Sc2MoZn5 (I4mm)

Sc2MoZn5 was built from Sc2MoGa5 (I4mm) by replacing Ga by Zn.

How was it computed?
The geometry is from r2SCAN (our DFT code, 500 eV cutoff) under symmetry constraints. Single-point runs followed with the hybrid HSE06 (our DFT code). Values from PBEsol (our DFT code) and the machine-learned potential PET-OMat-S follow a separate relaxation.

Computing times, on virtual CPUs of a shared AMD EPYC server
Method | k-points | One run
r2SCAN (our DFT code) | 9×9×9 | 1.9 min on 1 CPU
r2SCAN (GPAW) | 9×9×9 | not given
PBEsol (our DFT code) | 9×9×9 | 75 s on 1 CPU
r2SCAN+rVV10 (our DFT code) | 9×9×9 | 64 s on 1 CPU
MS-PBEl (VASP) | 9×9×9 | not given
HSE06 (our DFT code) | 7×7×7 | 3.7 min on 6 CPUs
PET-OMat-S | n/a | 1.6 s on 1 CPU
One run is the wall time to compute the 8-atom cell from scratch, at fixed geometry with those k-points, plus any analysis of its bands, orbitals and charges, which differs between methods.

HSE06 tends to make a metal's bands too wide and its moments too large, so a GGA is often nearer to measurement. The density of states is a broadened average over interpolated bands, and can be 20% or more from the value at the Fermi level itself.

Where are the atoms?
data_Sc2MoZn5
_symmetry_space_group_name_H-M 'I4mm'
_symmetry_Int_Tables_number 107
_cell_length_a 5.955
_cell_length_b 5.955
_cell_length_c 7.332
_cell_angle_alpha 90
_cell_angle_beta 90
_cell_angle_gamma 90
loop_
_atom_site_label
_atom_site_fract_x
_atom_site_fract_y
_atom_site_fract_z
Sc1 0 0.5 0.4897
Zn1 0 0 0.561
Zn2 0.2164 0.2164 0.2391
Mo1 0 0 0.9416

What does the calculation predict?
Property | r2SCAN | HSE06 | PBEsol | PET-OMat-S
Formation energy (eV/atom) | −0.154 | n/a | −0.139 | −0.149
Volume per atom (Å³) | 16.25 | n/a | 15.87 | 16.67
Bulk modulus (GPa) | n/a | n/a | 106 | 92
Density of states at E_F (states/eV per atom) | 0.67 | 0.53 | 0.75 | n/a
Shear modulus (GPa) | n/a | n/a | 28 | 35
Highest phonon at Γ (cm⁻¹) | n/a | n/a | 282 | 263

It has no band gap in r2SCAN, and the states at the Fermi level are mainly Sc d, Mo d and Zn p. It has none in HSE06 either.

What is known of its stability?
At 0 K, PBEsol finds an imaginary vibration in a supercell of 64 atoms, which may only come from too few k-points.